Orthorhombic TiWCu2Rh2 from first principles

This crystal was built from NbWRu2Co2 (Imm2; itself made from NbCo2 by substitution) by replacing Co by Rh, then replacing Ru by Cu, then replacing Nb by Ti.

Method
Structure relaxed by r2SCAN in our DFT code. Also run on that structure: the hybrid HSE06 (our DFT code). Relaxed separately: PBEsol (our DFT code) and the machine-learned potential PET-OMat-S.

Computing times, on virtual CPUs of a shared AMD EPYC server
Method | k-points | One run
r2SCAN (our DFT code) | 11×11×11 | 2.2 min on 1 CPU
r2SCAN (GPAW) | 11×11×11 | not given
PBEsol (our DFT code) | 11×11×11 | 98 s on 1 CPU
TM (VASP) | 11×11×11 | not given
r2SCAN+SOC (our DFT code) | 11×11×11 | 2.5 min on 2 CPUs
HSE06 (our DFT code) | 9×9×9 | 74 s on 8 CPUs
PET-OMat-S | n/a | under 1 s on 1 CPU
One run is the wall time to compute the 6-atom cell from scratch, at fixed geometry with those k-points, plus any analysis of its bands, orbitals and charges, which differs between methods.

A machine-learned potential finds that this structure, once disturbed, distorts and gains at least 28 meV per atom. HSE06 tends to make a metal's bands too wide and its moments too large, so a GGA is often nearer to measurement. The density of states is a broadened average over interpolated bands, and can be 20% or more from the value at the Fermi level itself.

Structure
The crystal is orthorhombic (Imm2). Its primitive cell in fractional coordinates:
a, b, c = 4.905, 4.905, 4.905 Å; α, β, γ = 123.38°, 116.29°, 90.39°
Rh 0.8707 0.6223 0.2484
Rh 0.3739 0.6223 0.7516
Ti 0.0015 0.0015 0
Cu 0.3728 0.6234 0.2506
Cu 0.3728 0.1222 0.7494
W 0.7582 0.2582 0.5

Properties
Property | r2SCAN | HSE06 | PBEsol | PET-OMat-S
Formation energy (eV/atom) | −0.012 | n/a | −0.019 | −0.030
Volume per atom (Å³) | 13.88 | n/a | 13.68 | 14.17
Density of states at E_F (states/eV per atom) | 0.95 | 0.70 | 0.99 | n/a
Highest phonon at Γ (cm⁻¹) | n/a | n/a | 407 | 391

It has no band gap in r2SCAN. It has none in HSE06 either.

Stability
At 0 K, PBEsol finds it unstable, with imaginary vibration at the zone centre (down to 91i cm⁻¹).